Monoclinic Al4HfZrN4 from first principles

This crystal was derived from Sc2ZrN2 (R-3m) by replacing Sc by Al, then replacing 50% of the Zr by Hf in an ordered pattern.

Method
Our DFT code relaxed the cell in r2SCAN+D3(BJ), with our DFT code's soft PAW datasets, plane waves to 500 eV, Gaussian smearing of 0.1 eV. A copy was also relaxed with the hybrid HSE06+D3(BJ) (our DFT code) and rVV10 (our DFT code).

Computing times, on virtual CPUs of a shared AMD EPYC server
Method | k-points | One run
r2SCAN+D3(BJ) (our DFT code) | 11×6×4 | 64 s on 1 CPU
r2SCAN+D3(BJ) (VASP) | 11×6×4 | not given
rVV10 (our DFT code) | 11×6×4 | 43 s on 1 CPU
r2SCAN+rVV10 (VASP) | 11×6×4 | not given
HSE06+D3(BJ) (our DFT code) | 10×6×4 | 46 s on 4 CPUs
RPA@r2SCAN (VASP) | n/a | not given
One run is the wall time to compute the 10-atom cell from scratch, at fixed geometry with those k-points, plus any analysis of its bands, orbitals and charges, which differs between methods. The RPA's time for a cell covers about twenty starts of its program, on the primitive cell and several k-meshes, which count as one run.

HSE06+D3(BJ) (our DFT code): In tests on layered crystals, this functional made a layer's own lattice about 1% too small, and put the layers about 3% too close. HSE06+D3(BJ) tends to make a metal's bands too wide and its moments too large, so a GGA is often nearer to measurement. The density of states is a broadened average over interpolated bands, and can be 20% or more from the value at the Fermi level itself.

Structure
The crystal is monoclinic (P2/m). Its primitive cell in extended XYZ format, in Å:
10
Lattice="-1.4846 -2.5714 0 -4.4512 2.5699 -0.0001 1.4836 -0.8565 -7.4464" pbc="T T T"
N 0.009 -1.72 -5.837
N -1.496 0.864 -5.818
N -1.472 0.85 -1.629
N -4.461 0.862 -1.61
Al -2.966 1.712 -2.544
Al -1.483 -0.858 -2.556
Al -2.969 0 -4.891
Al -0.002 0.001 -4.902
Hf 0 0 0
Zr -2.968 -0.001 0

Properties
Property | r2SCAN+D3(BJ) | HSE06+D3(BJ) | rVV10
Formation energy (eV/atom) | −1.139 | −1.117 | −0.985
Volume per atom (Å³) | 11.36 | 11.05 | 11.87
Bulk modulus (GPa) | n/a | 202 | 162
Density of states within 0.4 eV of E_F (states/eV per atom) | 0.27 | 0.24 | 0.29
Shear modulus (GPa) | n/a | 131 | 105
Debye temperature from elasticity (K) | n/a | 665 | 602

It has no band gap in r2SCAN+D3(BJ). It has none in HSE06+D3(BJ) either.

Stability
At 0 K, r2SCAN+D3(BJ) finds no imaginary vibration at the zone centre. The RPA's numerical error is about 5 meV per atom in a crystal with a clear gap and 15 in one without, or at times three times that, so it doesn't resolve smaller differences. Between two structures, the frozen 4f shell of Hf can add up to 5 meV per atom for each 1% by which their volumes differ. In RPA@r2SCAN (VASP), at the r2SCAN+D3(BJ) geometry, this crystal's formation energy from the elements is −1.039 eV/atom, and its energy of mixing from Al2ZrN2 and Al2HfN2 in the R-3m structure is 2.3 meV/atom.